Relaxed structures: MnCu2TeO6

One point defect at a time was put into MnCu2TeO6: Mn-on-Cu antisite (6-fold site); Cu vacancy (3-fold site). The perfect cell has 40 atoms. Its lattice was held, and the atoms relaxed.

MnCu2TeO6 (R3), spin-polarized, relaxed in PBEsol (doubtful):
{"group": "R3", "cell": {"a": 5.218, "c": 13.562}, "sites": [["Cu", "3a", 0, 0, 0.0055], ["Cu", "3a", 0, 0, 0.5485], ["Mn", "3a", 0, 0, 0.8047], ["O", "9b", 0.0284, 0.6864, 0.3978], ["O", "9b", 0.0528, 0.3841, 0.5613], ["Te", "3a", 0, 0, 0.3145]]}

A neutral Mn-on-Cu antisite (6-fold site) in MnCu2TeO6 (R3), 40-atom cell, spin-polarized, relaxed in PBEsol:
{"group": "R3", "cell": {"a": 10.436, "c": 13.562}, "sites": [["Cu", "3a", 0, 0, 0.5405], ["Cu", "9b", 0.0043, 0.4919, 0.5527], ["Cu", "9b", 0.0064, 0.5002, 0.0101], ["Mn", "3a", 0, 0, 0.0025], ["Mn", "3a", 0, 0, 0.803], ["Mn", "9b", 0.0074, 0.5179, 0.8054], ["O", "9b", 0.0008, 0.8633, 0.9026], ["O", "9b", 0.0009, 0.6556, 0.3982], ["O", "9b", 0.0041, 0.1556, 0.7307], ["O", "9b", 0.0176, 0.8193, 0.2321], ["O", "9b", 0.0181, 0.1655, 0.0671], ["O", "9b", 0.04, 0.3335, 0.2228], ["O", "9b", 0.152, 0.6678, 0.221], ["O", "9b", 0.1776, 0.0313, 0.3937], ["Te", "3a", 0, 0, 0.3149], ["Te", "9b", 0.012, 0.5077, 0.3109]]}

A neutral Cu vacancy (3-fold site) in MnCu2TeO6 (R3), 40-atom cell, spin-polarized, relaxed in PBEsol (doubtful):
{"group": "R3", "cell": {"a": 10.436, "c": 13.562}, "sites": [["Cu", "3a", 0, 0, 0.0141], ["Cu", "9b", 0.1641, 0.8294, 0.3475], ["Cu", "9b", 0.169, 0.8272, 0.837], ["Mn", "3a", 0, 0, 0.7962], ["Mn", "9b", 0.0008, 0.4987, 0.8055], ["O", "9b", 0.0017, 0.8523, 0.8966], ["O", "9b", 0.002, 0.6904, 0.0823], ["O", "9b", 0.0021, 0.1542, 0.7357], ["O", "9b", 0.0024, 0.1785, 0.0763], ["O", "9b", 0.0102, 0.3396, 0.2208], ["O", "9b", 0.0257, 0.852, 0.2465], ["O", "9b", 0.1544, 0.6947, 0.2352], ["O", "9b", 0.1721, 0.0155, 0.4005], ["Te", "3a", 0, 0, 0.3215], ["Te", "9b", 0.0003, 0.5024, 0.2905]]}
